Relaxed structures: CsRbHgTe

One point defect at a time was put into CsRbHgTe: Rb vacancy; Hg vacancy; Te-on-Hg antisite. The perfect cell has 32 atoms. Its lattice was held, and the atoms relaxed.

CsRbHgTe (F-43m), relaxed in r2SCAN:
{"group": "F-43m", "cell": {"a": 8.825}, "sites": [["Cs", "4a", 0, 0, 0], ["Hg", "4d", 0.25, 0.25, 0.75], ["Rb", "4b", 0, 0, 0.5], ["Te", "4c", 0.25, 0.25, 0.25]]}

A neutral Rb vacancy in CsRbHgTe (F-43m), 32-atom cell, spin-polarized, relaxed in r2SCAN:
{"group": "F-43m", "cell": {"a": 17.65}, "sites": [["Cs", "4a", 0, 0, 0], ["Cs", "4b", 0, 0, 0.5], ["Cs", "24g", 0.0022, 0.25, 0.25], ["Hg", "16e", 0.1237, 0.1237, 0.1237], ["Hg", "16e", 0.1812, 0.1812, 0.6812], ["Rb", "4c", 0.25, 0.25, 0.25], ["Rb", "24f", 0, 0, 0.2552], ["Te", "16e", 0.1214, 0.1214, 0.8786], ["Te", "16e", 0.1254, 0.1254, 0.3746]]}

A neutral Rb vacancy in CsRbHgTe (F-43m), 32-atom cell, spin-polarized, relaxed in PBEsol:
{"group": "F-43m", "cell": {"a": 17.289}, "sites": [["Cs", "4a", 0, 0, 0], ["Cs", "4b", 0, 0, 0.5], ["Cs", "24g", 0.0021, 0.25, 0.25], ["Hg", "16e", 0.1236, 0.1236, 0.1236], ["Hg", "16e", 0.1825, 0.1825, 0.6825], ["Rb", "4c", 0.25, 0.25, 0.25], ["Rb", "24f", 0, 0, 0.2553], ["Te", "16e", 0.1227, 0.1227, 0.8773], ["Te", "16e", 0.1258, 0.1258, 0.3742]]}

A neutral Hg vacancy in CsRbHgTe (F-43m), 32-atom cell, relaxed in r2SCAN:
{"group": "F-43m", "cell": {"a": 17.65}, "sites": [["Cs", "16e", 0.1251, 0.1251, 0.1251], ["Cs", "16e", 0.1261, 0.1261, 0.6261], ["Hg", "4c", 0.25, 0.25, 0.25], ["Hg", "24f", 0, 0, 0.2507], ["Rb", "16e", 0.1247, 0.1247, 0.8753], ["Rb", "16e", 0.125, 0.125, 0.375], ["Te", "4a", 0, 0, 0], ["Te", "4b", 0, 0, 0.5], ["Te", "24g", 0.0004, 0.25, 0.25]]}

A neutral Hg vacancy in CsRbHgTe (F-43m), 32-atom cell, relaxed in PBEsol:
{"group": "F-43m", "cell": {"a": 17.289}, "sites": [["Cs", "16e", 0.125, 0.125, 0.125], ["Cs", "16e", 0.1261, 0.1261, 0.6261], ["Hg", "4c", 0.25, 0.25, 0.25], ["Hg", "24f", 0, 0, 0.2507], ["Rb", "16e", 0.1248, 0.1248, 0.8752], ["Rb", "16e", 0.1251, 0.1251, 0.3749], ["Te", "4a", 0, 0, 0], ["Te", "4b", 0, 0, 0.5], ["Te", "24g", 0.0008, 0.25, 0.25]]}

A neutral Te-on-Hg antisite in CsRbHgTe (F-43m), 32-atom cell, spin-polarized, relaxed in r2SCAN:
32
Lattice="0 8.8252 8.8252 8.8252 0 8.8252 8.8252 8.8252 0" pbc="T T T"
Cs 4.465 4.413 0.111
Te 2.215 2.212 2.213
Te 6.665 6.658 2.271
Cs 8.815 4.399 4.492
Rb 4.46 4.476 4.493
Cs 4.374 8.777 4.496
Rb 8.793 8.794 4.527
Te 6.558 1.969 6.499
Hg 11.087 11.065 6.542
Te 6.555 11.254 6.508
Te 6.635 6.619 6.636
Te 2.085 6.576 6.724
Te 11.115 6.576 6.726
Rb 8.729 4.378 8.73
Rb 4.472 8.814 8.729
Cs 8.771 8.923 8.711
Cs 4.481 4.358 8.761
Cs 8.809 0.063 8.856
Rb 13.245 8.838 8.864
Rb 8.775 13.179 8.855
Te 6.66 6.653 10.948
Hg 10.953 6.658 10.873
Hg 10.956 15.385 10.877
Te 11.037 11.031 11.033
Hg 6.596 10.952 11.187
Hg 15.416 10.995 11.186
Cs 8.863 4.457 13.169
Rb 8.889 8.798 13.224
Rb 13.193 13.301 13.165
Cs 13.142 17.544 13.16
Hg 15.448 15.453 15.44
Hg 11.129 11.119 15.497

A neutral Te-on-Hg antisite in CsRbHgTe (F-43m), 32-atom cell, spin-polarized, relaxed in PBEsol:
32
Lattice="0 8.6444 8.6444 8.6444 0 8.6444 8.6444 8.6444 0" pbc="T T T"
Te 6.623 6.624 2.103
Te 2.172 2.186 2.16
Rb 4.36 4.46 4.309
Cs 12.748 8.485 4.291
Cs 8.637 4.354 4.351
Cs 4.205 8.486 4.369
Rb 8.687 8.576 4.438
Te 6.328 2.019 6.25
Te 6.328 10.908 6.264
Te 6.493 6.492 6.475
Hg 10.978 10.973 6.477
Te 2.035 6.348 6.709
Te 10.883 6.325 6.71
Cs 8.576 8.75 8.519
Cs 8.624 0.195 8.563
Rb 8.485 4.265 8.582
Rb 4.379 8.618 8.591
Cs 4.477 4.329 8.688
Rb 12.981 8.675 8.664
Rb 8.515 12.806 8.659
Cs 4.481 12.923 8.802
Hg 10.658 6.454 10.5
Hg 10.583 15.099 10.468
Te 10.826 10.812 10.79
Te 6.599 6.629 10.874
Hg 6.441 10.565 11.137
Hg 15.084 10.65 11.095
Rb 12.922 13.091 12.836
Cs 8.687 4.343 12.933
Rb 8.803 8.624 13.027
Hg 15.142 15.159 15.113
Hg 11.044 11.046 15.151
